Relaxed structures: Mn2IrCo2PdGa2

Biaxial strain was applied to Mn2IrCo2PdGa2 in the (001) plane. Positive strain is tensile. The atoms and the rest of the lattice relaxed, so that the only stress is the imposed one.

Mn2IrCo2PdGa2 (P-4m2), -1.2% biaxial strain in the (001) plane, spin-polarized, relaxed in r2SCAN (VASP):
{"group": "P-4m2", "cell": {"a": 4.16, "c": 6.006}, "sites": [["Co", "1a", 0, 0, 0], ["Co", "1c", 0.5, 0.5, 0.5], ["Ga", "2g", 0, 0.5, 0.7511], ["Ir", "1b", 0.5, 0.5, 0], ["Mn", "2g", 0, 0.5, 0.2464], ["Pd", "1d", 0, 0, 0.5]]}

Mn2IrCo2PdGa2 (P-4m2), -1.2% biaxial strain in the (001) plane, spin-polarized, relaxed in PBEsol (VASP):
{"group": "P-4m2", "cell": {"a": 4.118, "c": 5.941}, "sites": [["Co", "1a", 0, 0, 0], ["Co", "1c", 0.5, 0.5, 0.5], ["Ga", "2g", 0, 0.5, 0.7491], ["Ir", "1b", 0.5, 0.5, 0], ["Mn", "2g", 0, 0.5, 0.2458], ["Pd", "1d", 0, 0, 0.5]]}

Mn2IrCo2PdGa2 (P-4m2), +1.2% biaxial strain in the (001) plane, spin-polarized, relaxed in r2SCAN (VASP):
{"group": "P-4m2", "cell": {"a": 4.261, "c": 5.824}, "sites": [["Co", "1a", 0, 0, 0], ["Co", "1c", 0.5, 0.5, 0.5], ["Ga", "2g", 0, 0.5, 0.7517], ["Ir", "1b", 0.5, 0.5, 0], ["Mn", "2g", 0, 0.5, 0.247], ["Pd", "1d", 0, 0, 0.5]]}

Mn2IrCo2PdGa2 (P-4m2), +1.2% biaxial strain in the (001) plane, spin-polarized, relaxed in PBEsol (VASP):
{"group": "P-4m2", "cell": {"a": 4.218, "c": 5.746}, "sites": [["Co", "1a", 0, 0, 0], ["Co", "1c", 0.5, 0.5, 0.5], ["Ga", "2g", 0, 0.5, 0.7493], ["Ir", "1b", 0.5, 0.5, 0], ["Mn", "2g", 0, 0.5, 0.2459], ["Pd", "1d", 0, 0, 0.5]]}

Mn2IrCo2PdGa2 (P-4m2), +2.4% biaxial strain in the (001) plane, spin-polarized, relaxed in r2SCAN (VASP):
{"group": "P-4m2", "cell": {"a": 4.311, "c": 5.753}, "sites": [["Co", "1a", 0, 0, 0], ["Co", "1c", 0.5, 0.5, 0.5], ["Ga", "2g", 0, 0.5, 0.7519], ["Ir", "1b", 0.5, 0.5, 0], ["Mn", "2g", 0, 0.5, 0.247], ["Pd", "1d", 0, 0, 0.5]]}

Mn2IrCo2PdGa2 (P-4m2), +2.4% biaxial strain in the (001) plane, spin-polarized, relaxed in PBEsol (VASP):
{"group": "P-4m2", "cell": {"a": 4.268, "c": 5.667}, "sites": [["Co", "1a", 0, 0, 0], ["Co", "1c", 0.5, 0.5, 0.5], ["Ga", "2g", 0, 0.5, 0.7494], ["Ir", "1b", 0.5, 0.5, 0], ["Mn", "2g", 0, 0.5, 0.2459], ["Pd", "1d", 0, 0, 0.5]]}

Mn2IrCo2PdGa2 (P-4m2), +2.4% biaxial strain in the (001) plane, other dimensions held, spin-polarized, relaxed in r2SCAN (VASP):
{"group": "P-4m2", "cell": {"a": 4.311, "c": 5.906}, "sites": [["Co", "1a", 0, 0, 0], ["Co", "1c", 0.5, 0.5, 0.5], ["Ga", "2g", 0, 0.5, 0.7525], ["Ir", "1b", 0.5, 0.5, 0], ["Mn", "2g", 0, 0.5, 0.2462], ["Pd", "1d", 0, 0, 0.5]]}

Mn2IrCo2PdGa2 (P-4m2), +2.4% biaxial strain in the (001) plane, other dimensions held, spin-polarized, relaxed in PBEsol (VASP):
{"group": "P-4m2", "cell": {"a": 4.268, "c": 5.835}, "sites": [["Co", "1a", 0, 0, 0], ["Co", "1c", 0.5, 0.5, 0.5], ["Ga", "2g", 0, 0.5, 0.7502], ["Ir", "1b", 0.5, 0.5, 0], ["Mn", "2g", 0, 0.5, 0.2451], ["Pd", "1d", 0, 0, 0.5]]}
